Monoclinic Cs3LaV2O8 from first principles

The starting structure is that of K3NdV2O8 (P21/m), with Nd replaced by La, and K replaced by Cs.

VASP relaxed the atoms and the lattice in PBE+U, with PBE PAW potentials (O, V_pv, Cs_sv, La), a 520 eV cutoff, Gaussian smearing of 0.05 eV, U = 3.25 eV on V d and 3×4×2 k-points along the computed cell's own vectors. r2SCAN was run once at that geometry, with no U, from the same starting spins. The spins are collinear and spin–orbit coupling is left out, so no moment has an orbital part. An atom's moment is the part within a sphere round it, so the atoms' moments needn't add up to the cell's.

Computing times, on virtual CPUs of a shared Intel Xeon server
Method | k-points | Work | Runs | Total CPU time
PBE+U (VASP) | 3×4×2 | 1 cell of 28 atoms, relaxed | 4 | 5.4 h
r2SCAN (VASP) | 3×4×2 | 1 cell of 28 atoms, fixed geometry | 1 | 2.5 h
A total includes any relaxation, mostly from another method's geometry, and further runs for band edges, spin states, other properties or references, whose cells and meshes can differ.

The PBE+U formation energy is against the pure elements, each relaxed by the same method but with no U on V. It includes the fitted corrections of Wang et al. (2021) that the Materials Project uses: −0.687 eV for each O and −1.700 eV for each V. In a test on known compounds, such values lay typically 0.05 eV per atom from measured enthalpies, and over 0.18 in one case of ten. It doesn't show whether the crystal is stable against other compounds.

The crystal is monoclinic, P21/m (No. 11), with a = 8.405 Å, b = 6.289 Å, c = 10.457 Å, β = 90.9°. These and the sites are of the conventional cell, and the computed one has 28 atoms.

Element | Site | Position | Spin moment in PBE+U (μB) | Spin moment in r2SCAN (μB)
O | 4f | 0.3553, 0.0201, 0.6727 | 0.00 | 0.00
O | 2e | 0.3413, 1/4, 0.4331 | 0.00 | 0.00
O | 2e | 0.0796, 1/4, 0.5994 | 0.00 | 0.00
O | 4f | 0.2848, 0.5197, 0.1606 | 0.00 | 0.00
O | 2e | 0.5237, 3/4, 0.0265 | 0.00 | 0.00
O | 2e | 0.7711, 1/4, 0.0766 | 0.00 | 0.00
V | 2e | 0.2839, 1/4, 0.5938 | 0.00 | 0.00
V | 2e | 0.3276, 3/4, 0.0713 | 0.00 | 0.00
Cs | 2e | 0.1423, 1/4, 0.9185 | 0.00 | 0.00
Cs | 2e | 0.2939, 3/4, 0.4186 | 0.00 | 0.00
Cs | 2e | 0.0025, 1/4, 0.3084 | 0.00 | 0.00
La | 2e | 0.4955, 1/4, 0.2130 | 0.00 | 0.00

Property | Method and value
Net spin moment of the 28-atom cell | PBE+U gives 0.00 μB, r2SCAN gives 0.01 μB
Formation energy | PBE+U gives −2.717 eV/atom
Volume | PBE+U gives 19.74 Å³ per atom

In PBE+U the state given has no atom with a moment of 0.1 μB or more, and a gap at the computed k-points. Its spins started with sizes of 3 μB on V. The crystal was first relaxed from a start with parallel spins, and two other patterns of signs were then tried at that geometry. Both ended with much the same moments as the first. An order that wasn't tried may lie lower. The relaxation kept the symmetry of the atoms and their starting spins. Any distortions of under 0.02 Å were then averaged out.